Relaxed structures: Sn3SiGe4

Biaxial strain was applied to Sn3SiGe4 in the (100) plane. Positive strain is tensile. Indices refer to the conventional cell of the ordered crystal (Amm2). The atoms and the rest of the lattice relaxed, so that the only stress is the imposed one.

Sn3SiGe4 (Amm2), relaxed in SCAN (VASP):
{"group": "Amm2", "cell": {"a": 4.231, "b": 8.462, "c": 12.025}, "sites": [["Ge", "2b", 0.5, 0, 0.1334], ["Ge", "2b", 0.5, 0, 0.6221], ["Ge", "4e", 0.5, 0.2496, 0.2416], ["Si", "2a", 0, 0, 0.5092], ["Sn", "2a", 0, 0, 0.0078], ["Sn", "4d", 0, 0.2387, 0.3722]]}

Sn3SiGe4 (Amm2), relaxed in HSE06 (our DFT code):
{"group": "Amm2", "cell": {"a": 4.233, "b": 8.459, "c": 12.019}, "sites": [["Ge", "2b", 0.5, 0, 0.1336], ["Ge", "2b", 0.5, 0, 0.6218], ["Ge", "4e", 0.5, 0.2497, 0.242], ["Si", "2a", 0, 0, 0.5081], ["Sn", "2a", 0, 0, 0.0083], ["Sn", "4d", 0, 0.2391, 0.3722]]}

Sn3SiGe4 (Amm2), relaxed in rev-vdW-DF2 (CP2K):
{"group": "Amm2", "cell": {"a": 4.304, "b": 8.626, "c": 12.232}, "sites": [["Ge", "2b", 0.5, 0, 0.1338], ["Ge", "2b", 0.5, 0, 0.621], ["Ge", "4e", 0.5, 0.2497, 0.2419], ["Si", "2a", 0, 0, 0.508], ["Sn", "2a", 0, 0, 0.0076], ["Sn", "4d", 0, 0.2384, 0.3729]]}

Sn3SiGe4 (Amm2), -0.5% biaxial strain in the (100) plane, relaxed in r2SCAN (our DFT code):
{"group": "Amm2", "cell": {"a": 4.242, "b": 8.422, "c": 11.971}, "sites": [["Ge", "2b", 0.5, 0, 0.1336], ["Ge", "2b", 0.5, 0, 0.6216], ["Ge", "4e", 0.5, 0.2498, 0.242], ["Si", "2a", 0, 0, 0.5086], ["Sn", "2a", 0, 0, 0.0089], ["Sn", "4d", 0, 0.2389, 0.3717]]}

Sn3SiGe4 (Amm2), -0.5% biaxial strain in the (100) plane, relaxed in PBEsol (our DFT code):
{"group": "Amm2", "cell": {"a": 4.236, "b": 8.404, "c": 11.943}, "sites": [["Ge", "2b", 0.5, 0, 0.1338], ["Ge", "2b", 0.5, 0, 0.6213], ["Ge", "4e", 0.5, 0.2496, 0.7418], ["Si", "2a", 0, 0, 0.5092], ["Sn", "2a", 0, 0, 0.0086], ["Sn", "4d", 0, 0.2381, 0.3717]]}

Sn3SiGe4 (Amm2), -0.5% biaxial strain in the (100) plane, relaxed in HSE06 (our DFT code):
{"group": "Amm2", "cell": {"a": 4.244, "b": 8.417, "c": 11.959}, "sites": [["Ge", "2b", 0.5, 0, 0.1334], ["Ge", "2b", 0.5, 0, 0.6216], ["Ge", "4e", 0.5, 0.2499, 0.2422], ["Si", "2a", 0, 0, 0.5084], ["Sn", "2a", 0, 0, 0.0088], ["Sn", "4d", 0, 0.2391, 0.3718]]}

Sn3SiGe4 (Amm2), +0.5% biaxial strain in the (100) plane, relaxed in r2SCAN (our DFT code):
{"group": "Amm2", "cell": {"a": 4.219, "b": 8.507, "c": 12.091}, "sites": [["Ge", "2b", 0.5, 0, 0.134], ["Ge", "2b", 0.5, 0, 0.622], ["Ge", "4e", 0.5, 0.2493, 0.2415], ["Si", "2a", 0, 0, 0.508], ["Sn", "2a", 0, 0, 0.008], ["Sn", "4d", 0, 0.2389, 0.3724]]}

Sn3SiGe4 (Amm2), +0.5% biaxial strain in the (100) plane, relaxed in PBEsol (our DFT code):
{"group": "Amm2", "cell": {"a": 4.207, "b": 8.489, "c": 12.064}, "sites": [["Ge", "2b", 0.5, 0, 0.1343], ["Ge", "2b", 0.5, 0, 0.6219], ["Ge", "4e", 0.5, 0.2499, 0.2413], ["Si", "2a", 0, 0, 0.5085], ["Sn", "2a", 0, 0, 0.0076], ["Sn", "4d", 0, 0.2381, 0.3726]]}

Sn3SiGe4 (Amm2), +0.5% biaxial strain in the (100) plane, relaxed in HSE06 (our DFT code):
{"group": "Amm2", "cell": {"a": 4.222, "b": 8.501, "c": 12.079}, "sites": [["Ge", "2b", 0.5, 0, 0.1338], ["Ge", "2b", 0.5, 0, 0.6219], ["Ge", "4e", 0.5, 0.2495, 0.2418], ["Si", "2a", 0, 0, 0.5078], ["Sn", "2a", 0, 0, 0.008], ["Sn", "4d", 0, 0.2391, 0.3725]]}

Sn3SiGe4 (Amm2), +1% biaxial strain in the (100) plane, relaxed in r2SCAN (our DFT code):
{"group": "Amm2", "cell": {"a": 4.208, "b": 8.549, "c": 12.151}, "sites": [["Ge", "2b", 0.5, 0, 0.1343], ["Ge", "2b", 0.5, 0, 0.6221], ["Ge", "4e", 0.5, 0.2491, 0.2413], ["Si", "2a", 0, 0, 0.5077], ["Sn", "2a", 0, 0, 0.0076], ["Sn", "4d", 0, 0.2389, 0.3728]]}

Sn3SiGe4 (Amm2), +1% biaxial strain in the (100) plane, relaxed in PBEsol (our DFT code):
{"group": "Amm2", "cell": {"a": 4.194, "b": 8.531, "c": 12.124}, "sites": [["Ge", "2b", 0.5, 0, 0.1346], ["Ge", "2b", 0.5, 0, 0.6221], ["Ge", "4e", 0.5, 0.2497, 0.241], ["Si", "2a", 0, 0, 0.5082], ["Sn", "2a", 0, 0, 0.0072], ["Sn", "4d", 0, 0.2382, 0.3729]]}

Sn3SiGe4 (Amm2), +1% biaxial strain in the (100) plane, relaxed in SCAN (VASP):
{"group": "Amm2", "cell": {"a": 4.205, "b": 8.547, "c": 12.146}, "sites": [["Ge", "2b", 0.5, 0, 0.1341], ["Ge", "2b", 0.5, 0, 0.6224], ["Ge", "4e", 0.5, 0.2493, 0.2411], ["Si", "2a", 0, 0, 0.5084], ["Sn", "2a", 0, 0, 0.007], ["Sn", "4d", 0, 0.2388, 0.3729]]}

Sn3SiGe4 (Amm2), +1% biaxial strain in the (100) plane, relaxed in HSE06 (our DFT code):
{"group": "Amm2", "cell": {"a": 4.211, "b": 8.544, "c": 12.139}, "sites": [["Ge", "2b", 0.5, 0, 0.134], ["Ge", "2b", 0.5, 0, 0.6221], ["Ge", "4e", 0.5, 0.2493, 0.2416], ["Si", "2a", 0, 0, 0.5075], ["Sn", "2a", 0, 0, 0.0076], ["Sn", "4d", 0, 0.239, 0.3728]]}

Sn3SiGe4 (Amm2), +1% biaxial strain in the (100) plane, relaxed in rev-vdW-DF2 (CP2K):
{"group": "Amm2", "cell": {"a": 4.279, "b": 8.712, "c": 12.353}, "sites": [["Ge", "2b", 0.5, 0, 0.1344], ["Ge", "2b", 0.5, 0, 0.6213], ["Ge", "4e", 0.5, 0.2492, 0.2414], ["Si", "2a", 0, 0, 0.5074], ["Sn", "2a", 0, 0, 0.0069], ["Sn", "4d", 0, 0.2383, 0.3736]]}

Sn3SiGe4 (Amm2), +1% biaxial strain in the (100) plane, other dimensions held, relaxed in r2SCAN (our DFT code):
{"group": "Amm2", "cell": {"a": 4.231, "b": 8.549, "c": 12.151}, "sites": [["Ge", "2b", 0.5, 0, 0.134], ["Ge", "2b", 0.5, 0, 0.622], ["Ge", "4e", 0.5, 0.2491, 0.2416], ["Si", "2a", 0, 0, 0.5078], ["Sn", "2a", 0, 0, 0.0079], ["Sn", "4d", 0, 0.2389, 0.3726]]}

Sn3SiGe4 (Amm2), +1% biaxial strain in the (100) plane, other dimensions held, relaxed in PBEsol (our DFT code):
{"group": "Amm2", "cell": {"a": 4.222, "b": 8.531, "c": 12.124}, "sites": [["Ge", "2b", 0.5, 0, 0.1343], ["Ge", "2b", 0.5, 0, 0.6219], ["Ge", "4e", 0.5, 0.2497, 0.2413], ["Si", "2a", 0, 0, 0.5083], ["Sn", "2a", 0, 0, 0.0075], ["Sn", "4d", 0, 0.2382, 0.3727]]}

Sn3SiGe4 (Amm2), +1% biaxial strain in the (100) plane, other dimensions held, relaxed in HSE06 (our DFT code):
{"group": "Amm2", "cell": {"a": 4.233, "b": 8.544, "c": 12.139}, "sites": [["Ge", "2b", 0.5, 0, 0.1338], ["Ge", "2b", 0.5, 0, 0.622], ["Ge", "4e", 0.5, 0.2492, 0.2418], ["Si", "2a", 0, 0, 0.5076], ["Sn", "2a", 0, 0, 0.0078], ["Sn", "4d", 0, 0.2391, 0.3726]]}
